Relaxed structures: Ta5Pt

Films of Ta5Pt with (100) faces were cut to different thicknesses. Each has the bulk's composition, and bare surfaces. The in-plane lattice was held at the bulk's, and all atoms relaxed.

The (100) surface of Ta5Pt (C2/m), 4.8 Å film, relaxed in r2SCAN:
6
Lattice="3.375 0 0 0 6.3993 0 0 0 16.2404" pbc="T T F"
Ta 0 3.255 6.695
Ta 0 6.273 6.695
Pt 1.688 1.564 8.12
Ta 1.688 4.764 8.12
Ta 0 3.255 9.545
Ta 0 6.273 9.545

The (100) surface of Ta5Pt (C2/m), 4.8 Å film, relaxed in PBEsol:
6
Lattice="3.3587 0 0 0 6.3604 0 0 0 16.2404" pbc="T T F"
Ta 0 3.22 6.699
Ta 0 6.251 6.699
Pt 1.679 1.555 8.12
Ta 1.679 4.735 8.12
Ta 0 3.22 9.541
Ta 0 6.251 9.541

The (100) surface of Ta5Pt (C2/m), 9.6 Å film, relaxed in r2SCAN:
12
Lattice="3.375 0 0 0 6.3993 0 0 0 21.0564" pbc="T T F"
Ta 0 0.196 6.616
Ta 0 2.977 6.566
Ta 1.688 4.763 7.974
Pt 1.688 1.561 8.259
Ta 0 3.191 9.699
Ta 0 6.312 9.702
Ta 1.688 1.58 11.354
Ta 1.688 4.702 11.357
Pt 0 6.332 12.797
Ta 0 3.13 13.082
Ta 1.688 1.298 14.441
Ta 1.688 4.915 14.49

The (100) surface of Ta5Pt (C2/m), 9.6 Å film, relaxed in PBEsol:
12
Lattice="3.3587 0 0 0 6.3604 0 0 0 21.0564" pbc="T T F"
Ta 0 2.998 6.611
Ta 0 0.147 6.653
Ta 1.679 4.735 8.018
Pt 1.679 1.553 8.254
Ta 0 3.17 9.703
Ta 0 6.278 9.715
Ta 1.679 1.567 11.342
Ta 1.679 4.675 11.353
Pt 0 6.292 12.803
Ta 0 3.11 13.039
Ta 1.679 1.338 14.403
Ta 1.679 4.847 14.445

The (100) surface of Ta5Pt (C2/m), 14.4 Å film, relaxed in r2SCAN:
18
Lattice="3.375 0 0 0 6.3993 0 0 0 25.8723" pbc="T T F"
Ta 0 3.307 6.559
Ta 0 6.251 6.59
Pt 1.688 1.563 8.077
Ta 1.688 4.765 8.07
Ta 0 3.133 9.682
Ta 0 6.382 9.705
Ta 1.688 1.557 11.339
Ta 1.688 4.734 11.323
Ta 0 3.129 12.936
Pt 0 6.328 12.936
Ta 1.688 1.524 14.55
Ta 1.688 4.701 14.534
Ta 0 3.125 16.19
Ta 0 6.275 16.167
Ta 1.688 1.493 17.802
Pt 1.688 4.695 17.795
Ta 0 0.006 19.282
Ta 0 2.951 19.313

The (100) surface of Ta5Pt (C2/m), 14.4 Å film, relaxed in PBEsol:
18
Lattice="3.3587 0 0 0 6.3604 0 0 0 25.8723" pbc="T T F"
Ta 0 3.185 6.622
Ta 0 6.299 6.647
Pt 1.679 1.545 8.143
Ta 1.679 4.734 8.079
Ta 0 3.137 9.71
Ta 0 6.316 9.739
Ta 1.679 1.546 11.338
Ta 1.679 4.702 11.346
Ta 0 3.11 12.936
Pt 0 6.29 12.936
Ta 1.679 1.517 14.526
Ta 1.679 4.673 14.534
Ta 0 6.264 16.133
Ta 0 3.083 16.162
Pt 1.679 4.675 17.729
Ta 1.679 1.486 17.794
Ta 0 6.281 19.225
Ta 0 3.035 19.25

The (100) surface of Ta5Pt (C2/m), 19.3 Å film, relaxed in r2SCAN:
24
Lattice="3.375 0 0 0 6.3993 0 0 0 30.6882" pbc="T T F"
Ta 0 3.295 6.547
Ta 0 6.28 6.579
Ta 1.688 4.775 8.048
Pt 1.688 1.576 8.059
Ta 0 3.152 9.668
Ta 0 6.39 9.683
Ta 1.688 1.569 11.315
Ta 1.688 4.747 11.313
Ta 0 3.141 12.91
Pt 0 6.336 12.911
Ta 1.688 1.529 14.525
Ta 1.688 4.712 14.545
Ta 0 6.31 16.143
Ta 0 3.094 16.163
Ta 1.688 1.482 17.779
Pt 1.688 4.685 17.777
Ta 0 3.053 19.374
Ta 0 6.275 19.375
Ta 1.688 1.47 21.02
Ta 1.688 4.632 21.005
Pt 0 3.046 22.629
Ta 0 6.246 22.641
Ta 1.688 1.328 24.141
Ta 1.688 4.741 24.109

The (100) surface of Ta5Pt (C2/m), 19.3 Å film, relaxed in PBEsol:
24
Lattice="3.3587 0 0 0 6.3604 0 0 0 30.6882" pbc="T T F"
Ta 0 3.137 6.623
Ta 0 6.357 6.646
Ta 1.679 4.742 8.059
Pt 1.679 1.553 8.166
Ta 0 3.159 9.708
Ta 0 6.312 9.733
Ta 1.679 1.552 11.331
Ta 1.679 4.71 11.352
Ta 0 3.116 12.93
Pt 0 6.297 12.933
Ta 1.679 1.52 14.527
Ta 1.679 4.679 14.555
Ta 0 6.276 16.133
Ta 0 3.074 16.161
Ta 1.679 1.478 17.759
Pt 1.679 4.658 17.755
Ta 0 6.245 19.337
Ta 0 3.042 19.357
Ta 1.679 1.435 20.98
Ta 1.679 4.643 20.955
Pt 0 3.042 22.522
Ta 0 6.213 22.63
Ta 1.679 4.598 24.043
Ta 1.679 1.457 24.066
